Relaxed structures: Cu2ZnGeS4

The amount of Sn in Cu2ZnGeS4 was varied, by putting it in place of one S atom in cells of 32, 16 and 8 atoms. In each cell the atoms and the lattice relaxed.

Cu2ZnGeS4 (I-42m), relaxed in LDA (Quantum ESPRESSO):
{"group": "I-42m", "cell": {"a": 5.205, "c": 10.424}, "sites": [["Cu", "4d", 0, 0.5, 0.25], ["Ge", "2b", 0, 0, 0.5], ["S", "8i", 0.2448, 0.2448, 0.3709], ["Zn", "2a", 0, 0, 0]]}

Sn substituting for S in Cu2ZnGeS4 (I-42m), 6.25% Sn, relaxed in r2SCAN (our DFT code):
32
Lattice="5.2495 5.2495 0 5.3738 -5.3738 -0.0201 5.3317 -0.0823 -10.7725" pbc="T T T"
Ge 8.074 -2.824 -10.762
Zn 5.44 -0.191 -10.666
Zn 10.564 -0.065 -10.683
Ge 7.973 2.526 -10.72
S 9.241 -1.429 -9.35
S 11.928 1.258 -9.35
S 6.682 1.311 -9.332
S 9.188 3.817 -9.332
Cu 10.671 -2.719 -8.128
Cu 13.218 -0.172 -8.128
Cu 7.966 -0.069 -8.042
Cu 10.568 2.533 -8.042
S 9.367 -4.118 -6.88
S 11.935 -1.436 -6.711
S 6.58 -1.33 -6.742
S 9.319 1.18 -6.681
Zn 8.01 -2.76 -5.538
Ge 10.633 -0.134 -5.401
Ge 5.252 -0.003 -5.448
Zn 7.943 2.556 -5.329
S 6.758 -4.136 -4.084
S 9.385 -1.509 -4.084
S 4.059 -1.31 -4.004
S 6.559 1.191 -4.004
Cu 5.653 -2.501 -2.95
Cu 7.751 -0.403 -2.95
Cu 2.655 -0.073 -2.651
Cu 5.323 2.595 -2.651
Sn 9.405 1.094 -1.66
S 6.664 -1.414 -1.279
S 3.899 1.35 -1.343
S 6.659 3.84 -1.279

Sn substituting for S in Cu2ZnGeS4 (I-42m), 6.25% Sn, relaxed in PBEsol (our DFT code):
32
Lattice="5.2265 5.2265 0 5.3368 -5.3368 -0.0247 5.3064 -0.08 -10.6801" pbc="T T T"
Ge 8.039 -2.812 -10.676
Zn 5.421 -0.194 -10.555
Zn 10.506 -0.053 -10.595
Ge 7.938 2.515 -10.633
S 9.19 -1.399 -9.26
S 11.852 1.263 -9.26
S 6.63 1.308 -9.236
S 9.145 3.823 -9.236
Cu 10.607 -2.683 -8.06
Cu 13.136 -0.154 -8.06
Cu 7.912 -0.059 -7.971
Cu 10.512 2.541 -7.971
S 9.295 -4.068 -6.86
S 11.881 -1.428 -6.673
S 6.548 -1.322 -6.697
S 9.255 1.198 -6.651
Zn 7.962 -2.735 -5.502
Ge 10.573 -0.12 -5.36
Ge 5.214 0.013 -5.392
Zn 7.907 2.546 -5.273
S 6.74 -4.105 -4.039
S 9.331 -1.514 -4.039
S 4.033 -1.324 -3.933
S 6.55 1.194 -3.933
Cu 5.657 -2.475 -2.94
Cu 7.701 -0.431 -2.94
Cu 2.646 -0.077 -2.628
Cu 5.303 2.58 -2.628
Sn 9.364 1.089 -1.7
S 3.89 1.336 -1.361
S 6.613 -1.386 -1.266
S 6.614 3.839 -1.287

Sn substituting for S in Cu2ZnGeS4 (I-42m), 6.25% Sn, relaxed in BEEF-vdW (VASP):
32
Lattice="5.3506 5.3506 0 5.4661 -5.4661 -0.0217 5.43 -0.0794 -10.9801" pbc="T T T"
Ge 8.213 -2.863 -10.966
Zn 5.533 -0.182 -10.863
Zn 10.745 -0.044 -10.88
Ge 8.123 2.579 -10.927
S 9.406 -1.445 -9.539
S 6.81 1.347 -9.516
S 12.146 1.296 -9.539
S 9.354 3.892 -9.516
Cu 10.856 -2.759 -8.284
Cu 13.46 -0.155 -8.284
Cu 8.107 -0.069 -8.193
Cu 10.77 2.594 -8.193
S 9.53 -4.179 -7.011
S 6.705 -1.355 -6.865
S 12.147 -1.446 -6.837
S 9.491 1.21 -6.809
Zn 8.16 -2.809 -5.645
Ge 10.825 -0.124 -5.51
Ge 5.349 0.001 -5.55
Zn 8.091 2.61 -5.432
S 6.877 -4.214 -4.17
S 9.565 -1.526 -4.17
S 4.133 -1.341 -4.082
S 6.691 1.218 -4.082
Cu 5.77 -2.538 -3.023
Cu 7.889 -0.42 -3.023
Cu 2.71 -0.083 -2.691
Cu 5.433 2.641 -2.691
Sn 9.57 1.131 -1.719
S 3.969 1.381 -1.366
S 6.786 -1.435 -1.303
S 6.777 3.924 -1.292

Sn substituting for S in Cu2ZnGeS4 (I-42m), 6.25% Sn, relaxed in r2SCAN+rVV10 (our DFT code):
32
Lattice="5.2256 5.2256 0 5.3516 -5.3516 -0.0211 5.3097 -0.0841 -10.7282" pbc="T T T"
Ge 8.045 -2.82 -10.72
Ge 7.938 2.513 -10.676
Zn 5.417 -0.191 -10.62
Zn 10.517 -0.066 -10.642
S 9.2 -1.423 -9.311
S 6.649 1.303 -9.291
S 11.874 1.251 -9.311
S 9.148 3.802 -9.291
Cu 10.628 -2.704 -8.097
Cu 13.156 -0.176 -8.097
Cu 7.93 -0.07 -8.009
Cu 10.521 2.522 -8.009
S 9.327 -4.101 -6.861
S 11.888 -1.436 -6.682
S 6.55 -1.325 -6.713
S 9.277 1.175 -6.655
Zn 7.976 -2.75 -5.522
Ge 10.587 -0.136 -5.378
Ge 5.226 0 -5.424
Zn 7.91 2.541 -5.304
S 6.738 -4.12 -4.067
S 9.345 -1.512 -4.067
S 4.042 -1.308 -3.982
S 6.534 1.184 -3.982
Cu 5.641 -2.489 -2.942
Cu 7.715 -0.416 -2.942
Cu 2.643 -0.077 -2.64
Cu 5.303 2.582 -2.64
Sn 9.367 1.084 -1.666
S 6.63 -1.405 -1.268
S 3.882 1.344 -1.342
S 6.629 3.822 -1.273

Sn substituting for S in Cu2ZnGeS4 (I-42m), 6.25% Sn, relaxed in HISS (our DFT code):
32
Lattice="5.2325 5.2325 0 5.3768 -5.3768 -0.0295 5.3341 -0.1015 -10.8616" pbc="T T T"
Ge 8.059 -2.826 -10.852
Zn 10.561 -0.096 -10.771
Ge 7.959 2.506 -10.821
Zn 5.464 -0.231 -10.745
S 9.225 -1.466 -9.461
S 11.931 1.24 -9.461
S 6.694 1.309 -9.454
S 9.156 3.771 -9.454
Cu 10.667 -2.741 -8.206
Cu 13.206 -0.202 -8.206
Cu 7.969 -0.09 -8.12
Cu 10.555 2.496 -8.12
S 9.4 -4.168 -6.889
S 6.566 -1.333 -6.767
S 11.912 -1.447 -6.736
S 9.328 1.137 -6.7
Zn 8.017 -2.784 -5.582
Ge 10.626 -0.161 -5.45
Ge 5.266 -0.034 -5.491
Zn 7.935 2.53 -5.382
S 6.734 -4.156 -4.16
S 9.388 -1.502 -4.16
S 4.074 -1.303 -4.083
S 6.536 1.158 -4.083
Cu 5.656 -2.511 -2.979
Cu 7.743 -0.423 -2.979
Cu 2.65 -0.076 -2.679
Cu 5.308 2.583 -2.679
Sn 9.37 1.095 -1.624
S 6.675 -1.442 -1.28
S 3.872 1.36 -1.311
S 6.65 3.815 -1.265

Sn substituting for S in Cu2ZnGeS4 (I-42m), 6.25% Sn, relaxed in HSE06 (our DFT code):
32
Lattice="5.2648 5.2648 0 5.4071 -5.4071 -0.0289 5.3648 -0.1001 -10.8807" pbc="T T T"
Ge 8.111 -2.847 -10.878
Zn 5.49 -0.225 -10.766
Zn 10.619 -0.089 -10.785
Ge 8.009 2.521 -10.837
S 9.278 -1.47 -9.468
S 6.728 1.319 -9.456
S 11.999 1.251 -9.468
S 9.21 3.801 -9.456
Cu 10.726 -2.75 -8.218
Cu 13.28 -0.197 -8.218
Cu 8.01 -0.088 -8.135
Cu 10.618 2.519 -8.135
S 9.448 -4.183 -6.918
S 11.985 -1.456 -6.757
S 6.605 -1.34 -6.79
S 9.38 1.15 -6.727
Zn 8.06 -2.796 -5.594
Ge 10.687 -0.158 -5.462
Ge 5.293 -0.028 -5.498
Zn 7.985 2.545 -5.385
S 6.78 -4.18 -4.155
S 9.445 -1.515 -4.155
S 4.096 -1.315 -4.069
S 6.58 1.169 -4.069
Cu 5.696 -2.523 -2.989
Cu 7.788 -0.432 -2.989
Cu 2.667 -0.078 -2.679
Cu 5.343 2.598 -2.679
Sn 9.432 1.097 -1.659
S 6.711 -1.446 -1.287
S 3.898 1.366 -1.327
S 6.687 3.843 -1.277

Sn substituting for S in Cu2ZnGeS4 (I-42m), 6.25% Sn, relaxed in LDA (SIESTA):
32
Lattice="5.1985 5.1985 0 5.3209 -5.3209 -0.0245 5.2842 -0.0857 -10.6528" pbc="T T T"
Ge 8.009 -2.811 -10.658
Zn 10.457 -0.06 -10.576
Ge 7.911 2.486 -10.605
Zn 5.382 -0.183 -10.527
S 9.153 -1.395 -9.232
S 11.792 1.244 -9.232
S 6.59 1.292 -9.2
S 9.105 3.807 -9.2
Cu 10.569 -2.668 -8.044
Cu 13.065 -0.172 -8.044
Cu 7.871 -0.07 -7.95
Cu 10.467 2.526 -7.95
S 9.249 -4.051 -6.866
S 11.846 -1.449 -6.652
S 6.523 -1.325 -6.674
S 9.21 1.187 -6.647
Zn 7.934 -2.735 -5.49
Ge 5.179 0.02 -5.371
Ge 10.528 -0.131 -5.348
Zn 7.879 2.518 -5.253
S 6.736 -4.099 -4.021
S 9.298 -1.537 -4.021
S 4.017 -1.34 -3.901
S 6.538 1.181 -3.901
Cu 5.667 -2.464 -2.944
Cu 7.663 -0.469 -2.944
Cu 2.634 -0.092 -2.622
Cu 5.29 2.565 -2.622
Sn 9.317 1.08 -1.72
S 3.88 1.319 -1.377
S 6.567 3.83 -1.28
S 6.581 -1.383 -1.246

Sn substituting for S in Cu2ZnGeS4 (I-42m), 12.5% Sn, relaxed in r2SCAN (our DFT code):
16
Lattice="-2.5799 -2.6167 -5.4504 2.6167 2.5799 -5.4504 5.4948 -5.4948 -0.0373" pbc="T T T"
Cu 3.095 -5.188 -8.444
Cu 5.188 -3.095 -8.444
Cu 0.103 -2.686 -8.138
Cu 2.686 -0.103 -8.138
S 4.14 -4.14 -6.743
S 1.315 -1.315 -6.743
Ge 0.019 -0.019 -5.391
Zn 2.695 -2.695 -5.332
S 1.339 -4.064 -4.017
S -1.238 -1.328 -4.014
S 4.064 -1.339 -4.017
S 1.328 1.238 -4.014
Sn 4.212 -4.212 -1.657
S 1.422 -1.422 -1.351
Ge 2.745 -2.745 -0.079
Zn 0.112 -0.112 -0.01

Sn substituting for S in Cu2ZnGeS4 (I-42m), 12.5% Sn, relaxed in PBEsol (our DFT code):
16
Lattice="-2.5601 -2.6016 -5.4101 2.6016 2.5601 -5.4101 5.4522 -5.4522 -0.042" pbc="T T T"
Cu 3.094 -5.128 -8.397
Cu 5.128 -3.094 -8.397
Cu 0.109 -2.66 -8.076
Cu 2.66 -0.109 -8.076
S 4.089 -4.089 -6.693
S 1.317 -1.317 -6.706
Ge 5.468 -5.468 -5.388
Zn 2.675 -2.675 -5.289
S 1.329 -4.029 -3.969
S -1.249 -1.334 -3.961
S 4.029 -1.329 -3.969
S 1.334 1.249 -3.961
Sn 4.197 -4.197 -1.687
S 1.41 -1.41 -1.375
Ge 2.738 -2.738 -0.087
Zn 0.127 -0.127 -0.005

Sn substituting for S in Cu2ZnGeS4 (I-42m), 12.5% Sn, relaxed in BEEF-vdW (VASP):
16
Lattice="-2.6364 -2.6682 -5.555 2.6682 2.6364 -5.555 5.597 -5.597 -0.0323" pbc="T T T"
Zn 0.148 -0.148 -11.1
Cu 3.141 -5.274 -8.62
Cu 5.274 -3.141 -8.62
Cu 0.096 -2.742 -8.276
Cu 2.742 -0.096 -8.276
S 4.214 -4.214 -6.874
S 1.336 -1.336 -6.871
Ge 0.016 -0.016 -5.5
Zn 2.734 -2.734 -5.427
S 1.355 -4.135 -4.101
S 4.135 -1.355 -4.101
S -1.255 -1.343 -4.087
S 1.343 1.255 -4.087
Sn 4.304 -4.304 -1.7
S 1.452 -1.452 -1.356
Ge 2.802 -2.802 -0.077

Sn substituting for S in Cu2ZnGeS4 (I-42m), 12.5% Sn, relaxed in r2SCAN+rVV10 (our DFT code):
16
Lattice="-2.5643 -2.6022 -5.4287 2.6022 2.5643 -5.4287 5.4735 -5.4735 -0.0384" pbc="T T T"
Cu 3.095 -5.158 -8.414
Cu 5.158 -3.095 -8.414
Cu 0.109 -2.67 -8.109
Cu 2.67 -0.109 -8.109
S 4.118 -4.118 -6.706
S 1.31 -1.31 -6.711
Ge 5.49 -5.49 -5.402
Zn 2.684 -2.684 -5.309
S 1.335 -4.047 -3.997
S -1.237 -1.327 -3.993
S 4.047 -1.335 -3.997
S 1.327 1.237 -3.993
Sn 4.199 -4.199 -1.663
S 1.419 -1.419 -1.353
Ge 2.739 -2.739 -0.085
Zn 0.115 -0.115 -0.017

Sn substituting for S in Cu2ZnGeS4 (I-42m), 12.5% Sn, relaxed in HISS (our DFT code):
16
Lattice="-2.589 -2.5881 -5.5041 2.5881 2.589 -5.5041 5.5171 -5.5171 0.0006" pbc="T T T"
Zn 0.023 -0.023 -10.976
Cu 3.111 -5.183 -8.631
Cu 5.183 -3.111 -8.631
Cu 0.069 -2.713 -8.162
Cu 2.713 -0.069 -8.162
S 4.196 -4.196 -6.762
S 1.293 -1.293 -6.763
Zn 2.688 -2.688 -5.369
Ge 0.019 -0.019 -5.445
S 1.329 -4.054 -4.076
S -1.173 -1.308 -4.069
S 4.054 -1.329 -4.076
S 1.308 1.173 -4.069
Sn 4.175 -4.175 -1.618
S 1.395 -1.395 -1.226
Ge 2.711 -2.711 -0.024

Sn substituting for S in Cu2ZnGeS4 (I-42m), 12.5% Sn, relaxed in LDA (SIESTA):
16
Lattice="-2.5413 -2.5809 -5.3921 2.5809 2.5413 -5.3921 5.4445 -5.4445 -0.0401" pbc="T T T"
Cu 3.119 -5.101 -8.383
Cu 5.101 -3.119 -8.383
Cu 0.124 -2.647 -8.052
Cu 2.647 -0.124 -8.052
S 1.329 -1.329 -6.676
S 4.077 -4.077 -6.649
Zn 2.678 -2.678 -5.263
Ge 0.02 -0.02 -5.318
S 1.338 -4.02 -3.942
S -1.248 -1.343 -3.933
S 4.02 -1.338 -3.942
S 1.343 1.248 -3.933
Sn 4.176 -4.176 -1.699
S 1.389 -1.389 -1.381
Ge 2.724 -2.724 -0.103
Zn 0.106 -0.106 -0.02

Sn substituting for S in Cu2ZnGeS4 (I-42m), 25% Sn, relaxed in r2SCAN (our DFT code):
8
Lattice="-5.3474 0.3148 0.0075 0.3148 -5.3474 -0.0075 -2.8386 2.8386 5.6872" pbc="T T T"
Ge -2.517 -2.516 0.025
Zn -5.31 0.277 0.101
S -3.772 -3.714 1.558
S -1.319 -1.26 1.558
Cu -5.475 -2.576 2.653
Cu -2.457 0.443 2.653
Sn -3.862 -1.171 4.094
S -6.765 1.733 4.425

Sn substituting for S in Cu2ZnGeS4 (I-42m), 25% Sn, relaxed in PBEsol (our DFT code):
8
Lattice="-5.2979 0.3172 0.0121 0.3172 -5.2979 -0.0121 -2.8197 2.8197 5.6544" pbc="T T T"
Ge -2.485 -2.496 0.02
Zn -5.246 0.266 0.115
S -3.752 -3.677 1.573
S -1.303 -1.229 1.573
Cu -5.444 -2.553 2.624
Cu -2.428 0.463 2.624
Sn -3.814 -1.166 4.05
S -6.717 1.736 4.396

Sn substituting for S in Cu2ZnGeS4 (I-42m), 25% Sn, relaxed in LDA (Quantum ESPRESSO):
8
Lattice="-5.2376 0.3144 0.014 0.3144 -5.2376 -0.014 -2.79 2.79 5.6029" pbc="T T T"
Ge -2.457 -2.466 0.019
Zn -5.19 0.266 0.109
S -3.712 -3.641 1.56
S -1.282 -1.211 1.56
Cu -5.379 -2.526 2.602
Cu -2.397 0.456 2.602
Sn -3.776 -1.147 4.012
S -6.647 1.724 4.358

Sn substituting for S in Cu2ZnGeS4 (I-42m), 25% Sn, relaxed in BEEF-vdW (VASP):
8
Lattice="-5.4625 0.3164 0 0.3164 -5.4625 0 -2.8895 2.8895 5.7926" pbc="T T T"
Ge -2.567 -2.579 0.027
Zn -5.426 0.279 0.111
S -3.852 -3.787 1.59
S -1.359 -1.294 1.59
Cu -5.608 -2.635 2.697
Cu -2.511 0.462 2.697
Sn -3.923 -1.224 4.154
S -6.897 1.751 4.511

Sn substituting for S in Cu2ZnGeS4 (I-42m), 25% Sn, relaxed in r2SCAN+rVV10 (our DFT code):
8
Lattice="-5.3202 0.3185 0.0097 0.3185 -5.3202 -0.0097 -2.8291 2.8291 5.6641" pbc="T T T"
Ge -2.5 -2.502 0.024
Zn -5.281 0.279 0.101
S -3.754 -3.693 1.557
S -1.309 -1.248 1.557
Cu -5.451 -2.561 2.639
Cu -2.44 0.449 2.639
Sn -3.843 -1.159 4.072
S -6.736 1.734 4.413

Sn substituting for S in Cu2ZnGeS4 (I-42m), 25% Sn, relaxed in HSE06 (our DFT code):
8
Lattice="-5.3574 0.3626 0.0046 0.3626 -5.3574 -0.0046 -2.8646 2.8646 5.7766" pbc="T T T"
Ge -2.503 -2.492 0.045
Zn -5.319 0.324 0.104
S -3.736 -3.672 1.573
S -1.323 -1.259 1.573
Cu -5.46 -2.537 2.659
Cu -2.458 0.465 2.659
Sn -3.864 -1.131 4.195
S -6.77 1.775 4.524
